Crystal record: Hf4NbC5 (I4/mmm)

The starting structure is that of HfC (Fm-3m), with 1/5 of the Hf replaced by Nb in one ordered arrangement.

We optimised the atoms and lattice with plane-wave PBEsol in VASP, keeping the symmetry. For comparison we relaxed it with the machine-learned potential PET-OMat-S.

Computing times, on virtual CPUs of a shared server
Method | k-points | One run
PBEsol (VASP) | 10×10×10 | 4.5 min on 1 CPU
r2SCAN (VASP) | 10×10×10 | 4.3 min on 4 CPUs
PET-OMat-S | n/a | under 1 s on 1 CPU
One run is the wall time to compute the 10-atom cell from scratch, at fixed geometry with those k-points, plus any analysis of its bands, orbitals and charges, which differs between methods.

The density of states is a broadened average over interpolated bands, and can be 20% or more from the value at the Fermi level itself. The formation energy's elemental references include diamond-cubic C.

data_Hf4NbC5
_symmetry_space_group_name_H-M 'I4/mmm'
_symmetry_Int_Tables_number 139
_cell_length_a 3.235
_cell_length_b 3.235
_cell_length_c 22.821
_cell_angle_alpha 90
_cell_angle_beta 90
_cell_angle_gamma 90
loop_
_atom_site_label
_atom_site_fract_x
_atom_site_fract_y
_atom_site_fract_z
C1 0 0 0.4024
C2 0 0 0
C3 0 0 0.1995
Nb1 0 0 0.5
Hf1 0 0 0.3003
Hf2 0 0 0.0992

Property | PBEsol | PET-OMat-S
Formation energy (eV/atom) | −0.961 | −0.919
Volume per atom (Å³) | 11.94 | 12.28
Bulk modulus (GPa) | n/a | 242
Density of states at E_F (states/eV per atom) | 0.21 | n/a

It has no band gap in PBEsol, and the states at the Fermi level are mainly C p, Hf d and Nb d.

At 0 K, PET-OMat-S finds no imaginary vibration in a supercell of 40 atoms.